Relaxed structures: TaB2

Biaxial strain was applied to TaB2 in the (10-10) plane. Positive strain is tensile. The atoms and the rest of the lattice relaxed, so that the only stress is the imposed one.

TaB2 (P6/mmm), relaxed in TM (VASP):
{"group": "P6/mmm", "cell": {"a": 3.088, "c": 3.29}, "sites": [["B", "2d", "1/3", "2/3", 0.5], ["Ta", "1a", 0, 0, 0]]}

TaB2 (P6/mmm), -1.5% biaxial strain in the (10-10) plane, relaxed in r2SCAN (VASP):
{"group": "Cmmm", "cell": {"a": 3.048, "b": 5.409, "c": 3.258}, "sites": [["B", "4j", 0, 0.333, 0.5], ["Ta", "2a", 0, 0, 0]]}

TaB2 (P6/mmm), -1.5% biaxial strain in the (10-10) plane, relaxed in PBEsol (VASP):
{"group": "Cmmm", "cell": {"a": 3.043, "b": 5.401, "c": 3.235}, "sites": [["B", "4j", 0, 0.3331, 0.5], ["Ta", "2a", 0, 0, 0]]}

TaB2 (P6/mmm), +1.5% biaxial strain in the (10-10) plane, relaxed in r2SCAN (VASP):
{"group": "Cmmm", "cell": {"a": 3.14, "b": 5.313, "c": 3.358}, "sites": [["B", "4j", 0, 0.3335, 0.5], ["Ta", "2a", 0, 0, 0]]}

TaB2 (P6/mmm), +1.5% biaxial strain in the (10-10) plane, relaxed in PBEsol (VASP):
{"group": "Cmmm", "cell": {"a": 3.136, "b": 5.306, "c": 3.334}, "sites": [["B", "4j", 0, 0.3334, 0.5], ["Ta", "2a", 0, 0, 0]]}

TaB2 (P6/mmm), +3% biaxial strain in the (10-10) plane, relaxed in r2SCAN (VASP):
{"group": "Cmmm", "cell": {"a": 3.187, "b": 5.27, "c": 3.407}, "sites": [["B", "4j", 0, 0.3336, 0.5], ["Ta", "2a", 0, 0, 0]]}

TaB2 (P6/mmm), +3% biaxial strain in the (10-10) plane, relaxed in PBEsol (VASP):
{"group": "Cmmm", "cell": {"a": 3.182, "b": 5.263, "c": 3.383}, "sites": [["B", "4j", 0, 0.3333, 0.5], ["Ta", "2a", 0, 0, 0]]}

TaB2 (P6/mmm), +3% biaxial strain in the (10-10) plane, relaxed in TM (VASP):
{"group": "Cmmm", "cell": {"a": 3.181, "b": 5.261, "c": 3.389}, "sites": [["B", "4j", 0, 0.3334, 0.5], ["Ta", "2a", 0, 0, 0]]}

TaB2 (P6/mmm), +3% biaxial strain in the (10-10) plane, relaxed in MS2 (VASP):
{"group": "Cmmm", "cell": {"a": 3.155, "b": 5.225, "c": 3.44}, "sites": [["B", "4j", 0, 0.3333, 0.5], ["Ta", "2a", 0, 0, 0]]}

TaB2 (P6/mmm), +3% biaxial strain in the (10-10) plane, other dimensions held, relaxed in r2SCAN (VASP):
{"group": "Cmmm", "cell": {"a": 3.187, "b": 5.359, "c": 3.407}, "sites": [["B", "4j", 0, 0.3337, 0.5], ["Ta", "2a", 0, 0, 0]]}

TaB2 (P6/mmm), +3% biaxial strain in the (10-10) plane, other dimensions held, relaxed in PBEsol (VASP):
{"group": "Cmmm", "cell": {"a": 3.182, "b": 5.351, "c": 3.383}, "sites": [["B", "4j", 0, 0.3335, 0.5], ["Ta", "2a", 0, 0, 0]]}
